Orthorhombic AgInClBr from first principles

The starting structure is that of AgCl (Cmcm), with 1/2 of the Ag replaced by In and 1/2 of the Cl replaced by Br in one ordered arrangement.

The geometry is from rev-vdW-DF2 (VASP, 450 eV cutoff) under symmetry constraints. Single-point runs followed with the hybrid HSE06@PBE (GPAW), LAK (VASP) and LDA (GPAW).

Computing times, on virtual CPUs of a shared server
Method | k-points | One run
rev-vdW-DF2 (VASP) | 7×7×7 | not given
LDA (GPAW) | 7×7×7 | 2.1 min on 2 CPUs
LAK (VASP) | 7×7×7 | not given
HSE06@PBE (GPAW) | 4×4×4 | 4 min on 2 CPUs
One run is the wall time to compute the 4-atom cell from scratch, at fixed geometry with those k-points, plus any analysis of its bands, orbitals and charges, which differs between methods.

A machine-learned potential finds that this structure, once disturbed, distorts and gains at least 19 meV per atom. The formation energy's elemental references include the Br2 molecule.

Property | Method and value
Band gap (eV) | rev-vdW-DF2 gives 1.04, HSE06@PBE gives 1.77, LAK gives 1.72, LDA gives 0.90
Formation energy (eV/atom) | rev-vdW-DF2 gives −0.671
Volume per atom (Å³) | rev-vdW-DF2 gives 27.77
Harmonic-mean electron mass (m_e) | rev-vdW-DF2 gives 0.412, LAK gives 0.440

In rev-vdW-DF2 the gap is indirect; the valence edge is mainly Br p, Ag d and In s. Local-orbital LDA in the program CP2K has no result, as it relaxes the parent to another structure.

The crystal is orthorhombic (Amm2). Its primitive cell in POSCAR format:
AgInClBr
1.0
3.9471 0 0
0 6.8802 -2.0452
0 6.8802 2.0452
Cl Br Ag In
1 1 1 1
Direct
0 0.1695 0.1695
0.5 0.8825 0.8825
0 0.3596 0.3596
0.5 0.5884 0.5884